YCu4P2 (P42/mnm)

The starting structure is a calculated one from the Alexandria database (agm005856423).

r2SCAN: meta-GGA DFT (our DFT code), gave the structure
HSE06: hybrid DFT (our DFT code), at the r2SCAN geometry
PBEsol: plane-wave DFT (our DFT code), relaxed for itself
PET-OMat-S: machine-learned potential, relaxed for itself

Computing times, on virtual CPUs of a shared AMD EPYC server
Method | k-points | One run
r2SCAN (our DFT code) | 4×4×8 | 65 s on 1 CPU
r2SCAN (GPAW) | 4×4×8 | not given
PBEsol (our DFT code) | 4×4×8 | 34 s on 1 CPU
r2SCAN+SOC (our DFT code) | 4×4×8 | 63 s on 4 CPUs
OFR2 (VASP) | 4×4×8 | not given
HSE06 (our DFT code) | 4×4×8 | 64 s on 6 CPUs
HISS (our DFT code) | 4×4×8 | 71 s on 6 CPUs
PET-OMat-S | n/a | under 1 s on 1 CPU
One run is the wall time to compute the 14-atom cell from scratch, at fixed geometry with those k-points, plus any analysis of its bands, orbitals and charges, which differs between methods.

The formation energy's elemental references include orthorhombic P. HSE06 tends to make a metal's bands too wide and its moments too large, so a GGA is often nearer to measurement. The density of states is a broadened average over interpolated bands, and can be 20% or more from the value at the Fermi level itself.

Property | r2SCAN | HSE06 | PBEsol | PET-OMat-S
Formation energy (eV/atom) | −0.609 | n/a | −0.607 | −0.561
Volume per atom (Å³) | 14.03 | n/a | 13.68 | 14.21
Bulk modulus (GPa) | n/a | n/a | 141 | 123
Density of states within 0.4 eV of E_F (states/eV per atom) | 0.26 | 0.21 | 0.29 | n/a
Shear modulus (GPa) | n/a | n/a | 67 | 59
Debye temperature from elasticity (K) | n/a | n/a | 429 | 406
Highest phonon at Γ (cm⁻¹) | n/a | n/a | 347 | 330

It has no band gap in r2SCAN. It has none in HSE06 or HISS either.

At 0 K, PBEsol finds no imaginary vibration at the zone centre.

data_YCu4P2
_symmetry_space_group_name_H-M 'P42/mnm'
_symmetry_Int_Tables_number 136
_cell_length_a 7.212
_cell_length_b 7.212
_cell_length_c 3.777
_cell_angle_alpha 90
_cell_angle_beta 90
_cell_angle_gamma 90
loop_
_atom_site_label
_atom_site_fract_x
_atom_site_fract_y
_atom_site_fract_z
P1 0.2868 0.2868 0
Cu1 0.1644 0.5837 0
Y1 0 0 0